Relaxed structures: W7Mo

The amount of Mn in W7Mo was varied, by putting it in place of one W atom (site 3 of 3) in cells of 32, 16 and 8 atoms. In each cell the atoms and the lattice relaxed.

W7Mo (P-4m2), relaxed in PBEsol:
{"group": "P-4m2", "cell": {"a": 5.036, "c": 5.014}, "sites": [["Mo", "1a", 0, 0, 0], ["W", "1d", 0, 0, 0.5], ["W", "2g", 0, 0.5, 0.2493], ["W", "4k", 0.2501, 0.5, 0.7492]]}

Mn substituting for W (site 3 of 3) in W7Mo (P-4m2), 3.57% Mn, spin-polarized, relaxed in PBEsol:
{"group": "Imm2", "cell": {"a": 10.033, "b": 10.036, "c": 9.995}, "sites": [["Mn", "2b", 0, 0.5, 0.3748], ["Mo", "4d", 0, 0.2498, 0.0001], ["Mo", "4d", 0, 0.2533, 0.4996], ["W", "2a", 0, 0, 0.3753], ["W", "2a", 0, 0, 0.8754], ["W", "2b", 0, 0.5, 0.8752], ["W", "4c", 0.1244, 0.5, 0.6213], ["W", "4c", 0.1244, 0.5, 0.1291], ["W", "4c", 0.1251, 0, 0.1255], ["W", "4c", 0.1251, 0, 0.6254], ["W", "4d", 0, 0.2499, 0.7501], ["W", "4d", 0, 0.2539, 0.2509], ["W", "8e", 0.246, 0.3756, 0.3746], ["W", "8e", 0.2499, 0.375, 0.8746], ["W", "8e", 0.2499, 0.25, 0.1247]]}

Mn substituting for W (site 3 of 3) in W7Mo (P-4m2), 7.14% Mn, spin-polarized, relaxed in PBEsol:
{"group": "Fmm2", "cell": {"a": 10.0, "b": 10.007, "c": 9.955}, "sites": [["Mn", "4a", 0, 0, 0.1249], ["Mo", "8c", 0, 0.2474, 0.2496], ["W", "4a", 0, 0, 0.6252], ["W", "8b", 0.25, 0.25, 0.3747], ["W", "8c", 0, 0.2467, 0.0011], ["W", "8d", 0.1244, 0, 0.372], ["W", "8d", 0.1245, 0, 0.8785], ["W", "16e", 0.2466, 0.1243, 0.1246]]}

Mn substituting for W (site 3 of 3) in W7Mo (P-4m2), 14.3% Mn, spin-polarized, relaxed in PBEsol:
8
Lattice="0 0 4.9417 4.9719 0 0 0 4.9661 0" pbc="T T T"
W 2.486 1.231 1.236
W 0 2.483 1.233
W 2.486 3.735 1.236
W 0 0 2.49
Mn 2.486 0 3.704
W 1.255 2.483 3.702
W 3.717 2.483 3.702
Mo 0 0 4.934
